Relaxed structures: Hf2Ti3CN4

One point defect at a time was put into Hf2Ti3CN4: N vacancy (next to 6 Ti); Hf-on-Ti antisite (site 1 of 2); Ti vacancy (site 2 of 2). The perfect cell has 40 atoms. Its lattice was held, and the atoms relaxed.

A neutral N vacancy (next to 6 Ti) in Hf2Ti3CN4 (R-3m), 40-atom cell, relaxed in r2SCAN:
{"group": "R3m", "cell": {"a": 6.222, "c": 37.691}, "sites": [["C", "3a", 0, 0, 0.4998], ["C", "9b", 0.1669, 0.3339, 0.8332], ["Hf", "3a", 0, 0, 0.2025], ["Hf", "3a", 0, 0, 0.7978], ["Hf", "9b", 0.0004, 0.5002, 0.2022], ["Hf", "9b", 0.1667, 0.3334, 0.1313], ["N", "3a", 0, 0, 0.0952], ["N", "3a", 0, 0, 0.6981], ["N", "3a", 0, 0, 0.9052], ["N", "9b", 0.0005, 0.5003, 0.3016], ["N", "9b", 0.0008, 0.5004, 0.0951], ["N", "9b", 0.0014, 0.5007, 0.9053], ["N", "9b", 0.1678, 0.3356, 0.0313], ["Ti", "3a", 0, 0, 0.0001], ["Ti", "3a", 0, 0, 0.3955], ["Ti", "3a", 0, 0, 0.604], ["Ti", "9b", 0.0141, 0.5071, 0.6029], ["Ti", "9b", 0.1684, 0.3367, 0.7291], ["Ti", "9b", 0.1733, 0.3465, 0.3346]]}

A neutral N vacancy (next to 6 Ti) in Hf2Ti3CN4 (R-3m), 40-atom cell, relaxed in PBEsol:
{"group": "R3m", "cell": {"a": 6.182, "c": 37.444}, "sites": [["C", "3a", 0, 0, 0.5002], ["C", "9b", 0.0005, 0.5003, 0.5001], ["Hf", "3a", 0, 0, 0.2024], ["Hf", "3a", 0, 0, 0.7973], ["Hf", "9b", 0.0001, 0.5, 0.2023], ["Hf", "9b", 0.1669, 0.3338, 0.1309], ["N", "3a", 0, 0, 0.0947], ["N", "3a", 0, 0, 0.3019], ["N", "3a", 0, 0, 0.9051], ["N", "9b", 0.0024, 0.5012, 0.3021], ["N", "9b", 0.1668, 0.3337, 0.0316], ["N", "9b", 0.1671, 0.3342, 0.2385], ["N", "9b", 0.1676, 0.3352, 0.4277], ["Ti", "3a", 0, 0, 0.3958], ["Ti", "3a", 0, 0, 0.6046], ["Ti", "3a", 0, 0, 0], ["Ti", "9b", 0.0031, 0.5016, 0.6043], ["Ti", "9b", 0.0141, 0.5071, 0.9987], ["Ti", "9b", 0.1742, 0.3484, 0.7305]]}

A neutral Hf-on-Ti antisite (site 1 of 2) in Hf2Ti3CN4 (R-3m), 40-atom cell, relaxed in r2SCAN:
{"group": "R3m", "cell": {"a": 6.222, "c": 37.691}, "sites": [["C", "3a", 0, 0, 0.0004], ["C", "9b", 0.1668, 0.3337, 0.3338], ["Hf", "3a", 0, 0, 0.2983], ["Hf", "3a", 0, 0, 0.7025], ["Hf", "3a", 0, 0, 0.8959], ["Hf", "9b", 0.0016, 0.5008, 0.2987], ["Hf", "9b", 0.1667, 0.3335, 0.0357], ["N", "3a", 0, 0, 0.1982], ["N", "3a", 0, 0, 0.405], ["N", "3a", 0, 0, 0.5952], ["N", "3a", 0, 0, 0.8014], ["N", "9b", 0.0004, 0.5002, 0.405], ["N", "9b", 0.0056, 0.5028, 0.1976], ["N", "9b", 0.1668, 0.3335, 0.1345], ["N", "9b", 0.1685, 0.3369, 0.929], ["Ti", "3a", 0, 0, 0.1037], ["Ti", "3a", 0, 0, 0.4999], ["Ti", "9b", 0.001, 0.5005, 0.104], ["Ti", "9b", 0.0011, 0.5005, 0.896], ["Ti", "9b", 0.1705, 0.341, 0.8322]]}

A neutral Hf-on-Ti antisite (site 1 of 2) in Hf2Ti3CN4 (R-3m), 40-atom cell, relaxed in PBEsol:
{"group": "R3m", "cell": {"a": 6.182, "c": 37.444}, "sites": [["C", "3a", 0, 0, 0.4996], ["C", "9b", 0.0004, 0.5002, 0.4995], ["Hf", "3a", 0, 0, 0.2018], ["Hf", "3a", 0, 0, 0.6042], ["Hf", "3a", 0, 0, 0.7974], ["Hf", "9b", 0.0001, 0.5, 0.7974], ["Hf", "9b", 0.1674, 0.3348, 0.5349], ["N", "3a", 0, 0, 0.0948], ["N", "3a", 0, 0, 0.3019], ["N", "3a", 0, 0, 0.6985], ["N", "3a", 0, 0, 0.905], ["N", "9b", 0, 0.5, 0.6988], ["N", "9b", 0.0047, 0.5023, 0.9045], ["N", "9b", 0.1669, 0.3338, 0.428], ["N", "9b", 0.1699, 0.3398, 0.6359], ["Ti", "3a", 0, 0, 0.0003], ["Ti", "3a", 0, 0, 0.3962], ["Ti", "9b", 0.0069, 0.5035, 0.0011], ["Ti", "9b", 0.167, 0.334, 0.7293], ["Ti", "9b", 0.1672, 0.3343, 0.9374]]}

A neutral Ti vacancy (site 2 of 2) in Hf2Ti3CN4 (R-3m), 40-atom cell, relaxed in r2SCAN:
{"group": "R-3m", "cell": {"a": 6.222, "c": 37.691}, "sites": [["C", "3b", 0, 0, 0.5], ["C", "9d", 0, 0.5, 0.5], ["Hf", "6c", 0, 0, 0.2026], ["Hf", "18h", 0.0005, 0.5003, 0.798], ["N", "6c", 0, 0, 0.0943], ["N", "6c", 0, 0, 0.3017], ["N", "18h", 0.0012, 0.5006, 0.905], ["N", "18h", 0.0149, 0.5074, 0.3004], ["Ti", "6c", 0, 0, 0.3976], ["Ti", "9e", 0, 0.5, 0], ["Ti", "18h", 0.0108, 0.5054, 0.606]]}

A neutral Ti vacancy (site 2 of 2) in Hf2Ti3CN4 (R-3m), 40-atom cell, relaxed in PBEsol:
{"group": "R-3m", "cell": {"a": 6.182, "c": 37.444}, "sites": [["C", "3b", 0, 0, 0.5], ["C", "9d", 0, 0.5, 0.5], ["Hf", "6c", 0, 0, 0.2027], ["Hf", "18h", 0.0004, 0.5002, 0.7978], ["N", "6c", 0, 0, 0.0941], ["N", "6c", 0, 0, 0.3018], ["N", "18h", 0.0014, 0.5007, 0.9053], ["N", "18h", 0.0131, 0.5066, 0.3007], ["Ti", "6c", 0, 0, 0.3974], ["Ti", "9e", 0, 0.5, 0], ["Ti", "18h", 0.0098, 0.5049, 0.6059]]}
